Relaxed structures: K3SbTe4

In K3SbTe4, every Sb atom was replaced by Ta or Bi. Each began in the structure of K3SbTe4, and the atoms and the lattice relaxed within its symmetry.

K3SbTe4 (I-43m), relaxed in r2SCAN (VASP):
{"group": "I-43m", "cell": {"a": 8.568}, "sites": [["K", "6b", 0, 0, 0.5], ["Sb", "2a", 0, 0, 0], ["Te", "8c", 0.1853, 0.1853, 0.8147]]}

K3SbTe4 (I-43m), relaxed in LDA (GPAW):
{"group": "I-43m", "cell": {"a": 8.18}, "sites": [["K", "6b", 0, 0, 0.5], ["Sb", "2a", 0, 0, 0], ["Te", "8c", 0.1928, 0.1928, 0.8072]]}

K3SbTe4 (I-43m), relaxed in SCAN+rVV10 (VASP):
{"group": "I-43m", "cell": {"a": 8.444}, "sites": [["K", "6b", 0, 0, 0.5], ["Sb", "2a", 0, 0, 0], ["Te", "8c", 0.1887, 0.1887, 0.8113]]}

K3SbTe4 (I-43m), relaxed in vdW-DF-C09 (SIESTA):
{"group": "I-43m", "cell": {"a": 8.318}, "sites": [["K", "6b", 0, 0, 0.5], ["Sb", "2a", 0, 0, 0], ["Te", "8c", 0.1951, 0.1951, 0.8049]]}

K3TaTe4 (I-43m), relaxed in PBEsol (VASP):
{"group": "I-43m", "cell": {"a": 8.435}, "sites": [["K", "6b", 0, 0, 0.5], ["Ta", "2a", 0, 0, 0], ["Te", "8c", 0.1793, 0.1793, 0.8207]]}

K3TaTe4 (I-43m), relaxed in LDA (GPAW):
{"group": "I-43m", "cell": {"a": 8.226}, "sites": [["K", "6b", 0, 0, 0.5], ["Ta", "2a", 0, 0, 0], ["Te", "8c", 0.1822, 0.1822, 0.8178]]}

K3TaTe4 (I-43m), relaxed in SCAN+rVV10 (VASP):
{"group": "I-43m", "cell": {"a": 8.471}, "sites": [["K", "6b", 0, 0, 0.5], ["Ta", "2a", 0, 0, 0], ["Te", "8c", 0.1784, 0.1784, 0.8216]]}

K3TaTe4 (I-43m), relaxed in vdW-DF-C09 (SIESTA):
{"group": "I-43m", "cell": {"a": 8.343}, "sites": [["K", "6b", 0, 0, 0.5], ["Ta", "2a", 0, 0, 0], ["Te", "8c", 0.1821, 0.1821, 0.8179]]}

K3BiTe4 (I-43m), relaxed in PBEsol (VASP):
{"group": "I-43m", "cell": {"a": 8.375}, "sites": [["Bi", "2a", 0, 0, 0], ["K", "6b", 0, 0, 0.5], ["Te", "8c", 0.1977, 0.1977, 0.8023]]}

K3BiTe4 (I-43m), relaxed in LDA (GPAW):
{"group": "I-43m", "cell": {"a": 8.164}, "sites": [["Bi", "2a", 0, 0, 0], ["K", "6b", 0, 0, 0.5], ["Te", "8c", 0.2014, 0.2014, 0.7986]]}

K3BiTe4 (I-43m), relaxed in SCAN+rVV10 (VASP):
{"group": "I-43m", "cell": {"a": 8.434}, "sites": [["Bi", "2a", 0, 0, 0], ["K", "6b", 0, 0, 0.5], ["Te", "8c", 0.1958, 0.1958, 0.8042]]}

K3BiTe4 (I-43m), relaxed in vdW-DF-C09 (SIESTA):
{"group": "I-43m", "cell": {"a": 8.299}, "sites": [["Bi", "2a", 0, 0, 0], ["K", "6b", 0, 0, 0.5], ["Te", "8c", 0.2049, 0.2049, 0.7951]]}

K3BiTe4 (I-43m), held on the lattice of K3SbTe4, relaxed in r2SCAN (VASP):
{"group": "I-43m", "cell": {"a": 8.567}, "sites": [["Bi", "2a", 0, 0, 0], ["K", "6b", 0, 0, 0.5], ["Te", "8c", 0.1926, 0.1926, 0.8074]]}

K3BiTe4 (I-43m), held on the lattice of K3SbTe4, relaxed in PBEsol (VASP):
{"group": "I-43m", "cell": {"a": 8.401}, "sites": [["Bi", "2a", 0, 0, 0], ["K", "6b", 0, 0, 0.5], ["Te", "8c", 0.1971, 0.1971, 0.8029]]}

K3BiTe4 (I-43m), held on the lattice of K3SbTe4, relaxed in LDA (GPAW):
{"group": "I-43m", "cell": {"a": 8.179}, "sites": [["Bi", "2a", 0, 0, 0], ["K", "6b", 0, 0, 0.5], ["Te", "8c", 0.201, 0.201, 0.799]]}

K3BiTe4 (I-43m), held on the lattice of K3SbTe4, relaxed in SCAN+rVV10 (VASP):
{"group": "I-43m", "cell": {"a": 8.444}, "sites": [["Bi", "2a", 0, 0, 0], ["K", "6b", 0, 0, 0.5], ["Te", "8c", 0.1955, 0.1955, 0.8045]]}

K3BiTe4 (I-43m), held on the lattice of K3SbTe4, relaxed in vdW-DF-C09 (SIESTA):
{"group": "I-43m", "cell": {"a": 8.323}, "sites": [["Bi", "2a", 0, 0, 0], ["K", "6b", 0, 0, 0.5], ["Te", "8c", 0.2043, 0.2043, 0.7957]]}
